Relaxed structures: GaAl3N4

In GaAl3N4, every Ga atom was replaced by Sc, Ti or Y. Each began in the structure of GaAl3N4, and the atoms and the lattice relaxed within its symmetry.

ScAl3N4 (Pm), relaxed in PBEsol (VASP):
{"group": "Pm", "cell": {"a": 5.031, "b": 3.205, "c": 5.616, "beta": 90.32}, "sites": [["Al", "1a", 0.002, 0, 0.3269], ["Al", "1b", 0.0008, 0.5, 0.8404], ["Al", "1b", 0.504, 0.5, 0.1665], ["N", "1a", 0.089, 0, 0.6648], ["N", "1a", 0.6247, 0, 0.3118], ["N", "1b", 0.1231, 0.5, 0.1678], ["N", "1b", 0.6276, 0.5, 0.8562], ["Sc", "1a", 0.5125, 0, 0.6655]]}

TiAl3N4 (Pm), spin-polarized, relaxed in PBE (CP2K):
{"group": "Pm", "cell": {"a": 5.077, "b": 3.164, "c": 5.55, "beta": 90.49}, "sites": [["Al", "1a", 0.0034, 0, 0.3297], ["Al", "1b", 0.0004, 0.5, 0.8384], ["Al", "1b", 0.5008, 0.5, 0.1693], ["N", "1a", 0.0988, 0, 0.6672], ["N", "1a", 0.628, 0, 0.318], ["N", "1b", 0.1232, 0.5, 0.1671], ["N", "1b", 0.6233, 0.5, 0.8479], ["Ti", "1a", 0.5056, 0, 0.6624]]}

YAl3N4 (Pm), relaxed in PBEsol (VASP):
{"group": "Pm", "cell": {"a": 5.144, "b": 3.262, "c": 5.77, "beta": 90.96}, "sites": [["Al", "1a", 0, 0, 0.3227], ["Al", "1b", 0.5079, 0.5, 0.165], ["Al", "1b", 0.9964, 0.5, 0.8463], ["N", "1a", 0.0663, 0, 0.665], ["N", "1a", 0.633, 0, 0.297], ["N", "1b", 0.1307, 0.5, 0.1705], ["N", "1b", 0.6371, 0.5, 0.8711], ["Y", "1a", 0.5123, 0, 0.6624]]}

ScAl3N4 (Pm), held on the lattice of GaAl3N4, relaxed in PBEsol (VASP):
{"group": "Pm", "cell": {"a": 5.043, "b": 3.13, "c": 5.417, "beta": 90.03}, "sites": [["Al", "1a", 0, 0, 0.3271], ["Al", "1b", 0.5015, 0.5, 0.1677], ["Al", "1b", 0.9986, 0.5, 0.8397], ["N", "1a", 0.0908, 0, 0.6653], ["N", "1a", 0.6286, 0, 0.3108], ["N", "1b", 0.1265, 0.5, 0.1687], ["N", "1b", 0.6323, 0.5, 0.8547], ["Sc", "1a", 0.5052, 0, 0.666]]}

ScAl3N4 (Pm), held on the lattice of GaAl3N4, relaxed in PBE (CP2K):
{"group": "Pm", "cell": {"a": 5.089, "b": 3.153, "c": 5.459, "beta": 90.06}, "sites": [["Al", "1a", 0.9998, 0, 0.327], ["Al", "1b", 0.502, 0.5, 0.1672], ["Al", "1b", 0.9977, 0.5, 0.8398], ["N", "1a", 0.0906, 0, 0.6655], ["N", "1a", 0.6289, 0, 0.3109], ["N", "1b", 0.1271, 0.5, 0.1686], ["N", "1b", 0.6324, 0.5, 0.8548], ["Sc", "1a", 0.5051, 0, 0.6662]]}
